Relaxed structures: TaNb2C3

Films of TaNb2C3 with (010) faces were cut to different thicknesses. Each has the bulk's composition, and bare surfaces. The in-plane lattice was held at the bulk's, and all atoms relaxed.

The (010) surface of TaNb2C3 (Immm), 4.4 Å film, relaxed in PBEsol (Quantum ESPRESSO):
12
Lattice="9.4294 0 0 0 3.1416 0 0 0 15.2242" pbc="T T F"
C 0 0 6.502
C 3.162 0 6.482
C 6.267 0 6.482
Nb 1.589 1.571 6.595
Ta 4.715 1.571 6.617
Nb 7.84 1.571 6.595
Ta 0 0 8.607
Nb 3.126 0 8.63
Nb 6.304 0 8.63
C 1.553 1.571 8.742
C 4.715 1.571 8.722
C 7.877 1.571 8.742

The (010) surface of TaNb2C3 (Immm), 6.7 Å film, relaxed in PBEsol (Quantum ESPRESSO):
18
Lattice="9.4294 0 0 0 3.1416 0 0 0 17.4484" pbc="T T F"
C 0 0 6.445
C 3.162 0 6.416
C 6.268 0 6.416
Nb 1.577 1.571 6.649
Nb 7.852 1.571 6.649
Ta 4.715 1.571 6.652
Ta 0 0 8.724
Nb 3.128 0 8.724
Nb 6.302 0 8.724
C 1.554 1.571 8.724
C 4.715 1.571 8.724
C 7.875 1.571 8.724
Nb 1.577 1.571 10.8
Ta 4.715 1.571 10.797
Nb 7.852 1.571 10.8
C 0 0 11.003
C 3.162 0 11.032
C 6.268 0 11.032

The (010) surface of TaNb2C3 (Immm), 8.9 Å film, relaxed in PBEsol (Quantum ESPRESSO):
24
Lattice="9.4294 0 0 0 3.1416 0 0 0 19.6726" pbc="T T F"
C 0 0 6.468
C 3.163 0 6.462
C 6.266 0 6.462
Nb 1.575 1.571 6.636
Ta 4.715 1.571 6.649
Nb 7.854 1.571 6.636
C 1.552 1.571 8.675
C 4.715 1.571 8.689
C 7.878 1.571 8.675
Ta 0 0 8.771
Nb 3.119 0 8.801
Nb 6.311 0 8.801
Nb 1.596 1.571 10.872
Ta 4.715 1.571 10.901
Nb 7.833 1.571 10.872
C 0 0 10.984
C 3.163 0 10.998
C 6.267 0 10.998
Ta 0 0 13.024
Nb 3.139 0 13.037
Nb 6.29 0 13.037
C 1.552 1.571 13.211
C 4.715 1.571 13.204
C 7.878 1.571 13.211
